Relaxed structures: Mg4ZrNb3N8

One point defect at a time was put into Mg4ZrNb3N8: N vacancy (next to 3 Mg and 3 Nb); Mg vacancy (site 1 of 2); Zr-on-Mg antisite (site 1 of 2). The perfect cell has 32 atoms. Its lattice was held, and the atoms relaxed.

Mg4ZrNb3N8 (R-3m), relaxed in r2SCAN (our DFT code):
{"group": "R-3m", "cell": {"a": 6.187, "c": 15.448}, "sites": [["Mg", "3a", 0, 0, 0], ["Mg", "9e", 0, 0.5, 0], ["N", "6c", 0, 0, 0.2481], ["N", "18h", 0.0058, 0.5029, 0.7525], ["Nb", "9d", 0, 0.5, 0.5], ["Zr", "3b", 0, 0, 0.5]]}

Mg4ZrNb3N8 (R-3m), relaxed in PBEsol (our DFT code):
{"group": "R-3m", "cell": {"a": 6.155, "c": 15.412}, "sites": [["Mg", "3a", 0, 0, 0], ["Mg", "9e", 0, 0.5, 0], ["N", "6c", 0, 0, 0.2478], ["N", "18h", 0.0061, 0.5031, 0.7525], ["Nb", "9d", 0, 0.5, 0.5], ["Zr", "3b", 0, 0, 0.5]]}

Mg4ZrNb3N8 (R-3m), relaxed in optPBE-vdW (VASP):
{"group": "R-3m", "cell": {"a": 6.216, "c": 15.544}, "sites": [["Mg", "3a", 0, 0, 0], ["Mg", "9e", 0, 0.5, 0], ["N", "6c", 0, 0, 0.2484], ["N", "18h", 0.0058, 0.5029, 0.7521], ["Nb", "9d", 0, 0.5, 0.5], ["Zr", "3b", 0, 0, 0.5]]}

A neutral N vacancy (next to 3 Mg and 3 Nb) in Mg4ZrNb3N8 (R-3m), 32-atom cell, relaxed in r2SCAN (our DFT code):
{"group": "R3m", "cell": {"a": 6.187, "c": 30.897}, "sites": [["Mg", "3a", 0, 0, 0.4999], ["Mg", "3a", 0, 0, 0.9988], ["Mg", "9b", 0.0022, 0.5011, 0.9999], ["Mg", "9b", 0.1707, 0.3414, 0.833], ["N", "3a", 0, 0, 0.124], ["N", "3a", 0, 0, 0.3763], ["N", "3a", 0, 0, 0.6265], ["N", "9b", 0.0037, 0.5019, 0.6235], ["N", "9b", 0.0041, 0.5021, 0.1239], ["N", "9b", 0.1689, 0.3378, 0.2087], ["N", "9b", 0.17, 0.3401, 0.7099], ["Nb", "9b", 0.0004, 0.5002, 0.7499], ["Nb", "9b", 0.0126, 0.5063, 0.2504], ["Zr", "3a", 0, 0, 0.25], ["Zr", "3a", 0, 0, 0.7502]]}

A neutral N vacancy (next to 3 Mg and 3 Nb) in Mg4ZrNb3N8 (R-3m), 32-atom cell, relaxed in PBEsol (our DFT code):
{"group": "R3m", "cell": {"a": 6.155, "c": 30.825}, "sites": [["Mg", "3a", 0, 0, 0.4999], ["Mg", "3a", 0, 0, 0.9989], ["Mg", "9b", 0.0026, 0.5013, 0], ["Mg", "9b", 0.17, 0.34, 0.8331], ["N", "3a", 0, 0, 0.1238], ["N", "3a", 0, 0, 0.3764], ["N", "3a", 0, 0, 0.6261], ["N", "9b", 0.0044, 0.5022, 0.1239], ["N", "9b", 0.0047, 0.5024, 0.6234], ["N", "9b", 0.1693, 0.3387, 0.2089], ["N", "9b", 0.1703, 0.3405, 0.7098], ["Nb", "9b", 0.0003, 0.5001, 0.75], ["Nb", "9b", 0.0127, 0.5064, 0.2505], ["Zr", "3a", 0, 0, 0.2498], ["Zr", "3a", 0, 0, 0.7501]]}

A neutral N vacancy (next to 3 Mg and 3 Nb) in Mg4ZrNb3N8 (R-3m), 32-atom cell, relaxed in optPBE-vdW (VASP):
{"group": "R3m", "cell": {"a": 6.216, "c": 31.089}, "sites": [["Mg", "3a", 0, 0, 0.4999], ["Mg", "3a", 0, 0, 0.9988], ["Mg", "9b", 0.0022, 0.5011, 0], ["Mg", "9b", 0.1703, 0.3406, 0.8331], ["N", "3a", 0, 0, 0.1241], ["N", "3a", 0, 0, 0.3761], ["N", "3a", 0, 0, 0.6264], ["N", "9b", 0.004, 0.502, 0.1242], ["N", "9b", 0.0041, 0.502, 0.6237], ["N", "9b", 0.169, 0.3381, 0.2086], ["N", "9b", 0.17, 0.3401, 0.7097], ["Nb", "9b", 0.0004, 0.5002, 0.7499], ["Nb", "9b", 0.0119, 0.506, 0.2504], ["Zr", "3a", 0, 0, 0.25], ["Zr", "3a", 0, 0, 0.7502]]}

A neutral Mg vacancy (site 1 of 2) in Mg4ZrNb3N8 (R-3m), 32-atom cell, relaxed in r2SCAN (our DFT code):
{"group": "R-3m", "cell": {"a": 6.187, "c": 30.897}, "sites": [["Mg", "3b", 0, 0, 0.5], ["Mg", "9d", 0, 0.5, 0.5], ["Mg", "9e", 0, 0.5, 0], ["N", "6c", 0, 0, 0.1231], ["N", "6c", 0, 0, 0.3751], ["N", "18h", 0.0004, 0.5002, 0.379], ["N", "18h", 0.0086, 0.5043, 0.1236], ["Nb", "18h", 0.0062, 0.5031, 0.7484], ["Zr", "6c", 0, 0, 0.2478]]}

A neutral Mg vacancy (site 1 of 2) in Mg4ZrNb3N8 (R-3m), 32-atom cell, relaxed in PBEsol (our DFT code):
{"group": "R-3m", "cell": {"a": 6.155, "c": 30.825}, "sites": [["Mg", "3b", 0, 0, 0.5], ["Mg", "9d", 0, 0.5, 0.5], ["Mg", "9e", 0, 0.5, 0], ["N", "6c", 0, 0, 0.123], ["N", "6c", 0, 0, 0.3754], ["N", "18h", 0.0009, 0.5005, 0.6212], ["N", "18h", 0.0087, 0.5044, 0.1235], ["Nb", "18h", 0.0056, 0.5028, 0.7485], ["Zr", "6c", 0, 0, 0.2481]]}

A neutral Mg vacancy (site 1 of 2) in Mg4ZrNb3N8 (R-3m), 32-atom cell, relaxed in optPBE-vdW (VASP):
{"group": "R-3m", "cell": {"a": 6.216, "c": 31.089}, "sites": [["Mg", "3b", 0, 0, 0.5], ["Mg", "9d", 0, 0.5, 0.5], ["Mg", "9e", 0, 0.5, 0], ["N", "6c", 0, 0, 0.1232], ["N", "6c", 0, 0, 0.375], ["N", "18h", 0.0001, 0.5, 0.3787], ["N", "18h", 0.0084, 0.5042, 0.1237], ["Nb", "18h", 0.0062, 0.5031, 0.7483], ["Zr", "6c", 0, 0, 0.2478]]}

A neutral Zr-on-Mg antisite (site 1 of 2) in Mg4ZrNb3N8 (R-3m), 32-atom cell, relaxed in r2SCAN (our DFT code):
{"group": "R-3m", "cell": {"a": 6.187, "c": 30.897}, "sites": [["Mg", "3b", 0, 0, 0.5], ["Mg", "9d", 0, 0.5, 0.5], ["Mg", "9e", 0, 0.5, 0], ["N", "6c", 0, 0, 0.1239], ["N", "6c", 0, 0, 0.376], ["N", "18h", 0.002, 0.501, 0.6244], ["N", "18h", 0.0061, 0.503, 0.1245], ["Nb", "18h", 0.0038, 0.5019, 0.2493], ["Zr", "3a", 0, 0, 0], ["Zr", "6c", 0, 0, 0.2497]]}

A neutral Zr-on-Mg antisite (site 1 of 2) in Mg4ZrNb3N8 (R-3m), 32-atom cell, relaxed in PBEsol (our DFT code):
{"group": "R-3m", "cell": {"a": 6.155, "c": 30.825}, "sites": [["Mg", "3b", 0, 0, 0.5], ["Mg", "9d", 0, 0.5, 0.5], ["Mg", "9e", 0, 0.5, 0], ["N", "6c", 0, 0, 0.1237], ["N", "6c", 0, 0, 0.3761], ["N", "18h", 0.0022, 0.5011, 0.6243], ["N", "18h", 0.0066, 0.5033, 0.1244], ["Nb", "18h", 0.0032, 0.5016, 0.2494], ["Zr", "3a", 0, 0, 0], ["Zr", "6c", 0, 0, 0.2496]]}

A neutral Zr-on-Mg antisite (site 1 of 2) in Mg4ZrNb3N8 (R-3m), 32-atom cell, relaxed in optPBE-vdW (VASP):
{"group": "R-3m", "cell": {"a": 6.216, "c": 31.089}, "sites": [["Mg", "3b", 0, 0, 0.5], ["Mg", "9d", 0, 0.5, 0.5], ["Mg", "9e", 0, 0.5, 0], ["N", "6c", 0, 0, 0.124], ["N", "6c", 0, 0, 0.3758], ["N", "18h", 0.0015, 0.5008, 0.6245], ["N", "18h", 0.0061, 0.5031, 0.1246], ["Nb", "18h", 0.0037, 0.5019, 0.2493], ["Zr", "3a", 0, 0, 0], ["Zr", "6c", 0, 0, 0.2496]]}
